Relaxed structures: LaNiO3

In LaNiO3, every La atom was replaced by Sc or Bi. Each began in the structure of LaNiO3, and the atoms and the lattice relaxed within its symmetry.

LaNiO3 (R-3c), relaxed in r2SCAN (VASP):
{"group": "R-3c", "cell": {"a": 5.43, "c": 13.072}, "sites": [["La", "6a", 0, 0, 0.25], ["Ni", "6b", 0, 0, 0], ["O", "18e", 0, 0.4546, 0.25]]}

ScNiO3 (R-3c), spin-polarized, unstable to distortion according to a learned potential, relaxed in PBEsol (VASP) (doubtful):
{"group": "R-3c", "cell": {"a": 5.225, "c": 12.023}, "sites": [["Ni", "6b", 0, 0, 0], ["O", "18e", 0, 0.3899, 0.25], ["Sc", "6a", 0, 0, 0.25]]}

BiNiO3 (R-3c), unstable to distortion according to a learned potential, relaxed in PBEsol (VASP):
{"group": "R-3c", "cell": {"a": 5.444, "c": 12.691}, "sites": [["Bi", "6a", 0, 0, 0.25], ["Ni", "6b", 0, 0, 0], ["O", "18e", 0, 0.4282, 0.25]]}
